Relaxed structures: SnMgO2

Biaxial strain was applied to SnMgO2 in the (001) plane. Positive strain is tensile. Indices refer to the conventional cell of the ordered crystal (P21/m). The atoms and the rest of the lattice relaxed, so that the only stress is the imposed one.

SnMgO2 (P21/m), -0.5% biaxial strain in the (001) plane, relaxed in PBEsol (VASP):
{"group": "P2_1/m", "cell": {"a": 4.954, "b": 3.498, "c": 7.478, "beta": 102.99}, "sites": [["Mg", "2e", 0.0499, 0.75, 0.153], ["O", "2e", 0.2076, 0.25, 0.0936], ["O", "2e", 0.3605, 0.75, 0.38], ["Sn", "2e", 0.4282, 0.75, 0.6899]]}

SnMgO2 (P21/m), -1% biaxial strain in the (001) plane, relaxed in PBEsol (VASP):
{"group": "P2_1/m", "cell": {"a": 4.93, "b": 3.481, "c": 7.498, "beta": 102.87}, "sites": [["Mg", "2e", 0.048, 0.75, 0.1529], ["O", "2e", 0.2088, 0.25, 0.0933], ["O", "2e", 0.3583, 0.75, 0.3802], ["Sn", "2e", 0.4278, 0.75, 0.6898]]}

SnMgO2 (P21/m), -1.5% biaxial strain in the (001) plane, relaxed in PBEsol (VASP):
{"group": "P2_1/m", "cell": {"a": 4.905, "b": 3.463, "c": 7.519, "beta": 102.76}, "sites": [["Mg", "2e", 0.046, 0.75, 0.1529], ["O", "2e", 0.21, 0.25, 0.0931], ["O", "2e", 0.3561, 0.75, 0.3805], ["Sn", "2e", 0.4275, 0.75, 0.6896]]}

SnMgO2 (P21/m), -1.5% biaxial strain in the (001) plane, other dimensions held, relaxed in PBEsol (VASP):
{"group": "P2_1/m", "cell": {"a": 4.905, "b": 3.463, "c": 7.453, "beta": 102.95}, "sites": [["Mg", "2e", 0.0479, 0.75, 0.1536], ["O", "2e", 0.2118, 0.25, 0.0921], ["O", "2e", 0.3594, 0.75, 0.3803], ["Sn", "2e", 0.4243, 0.75, 0.6899]]}
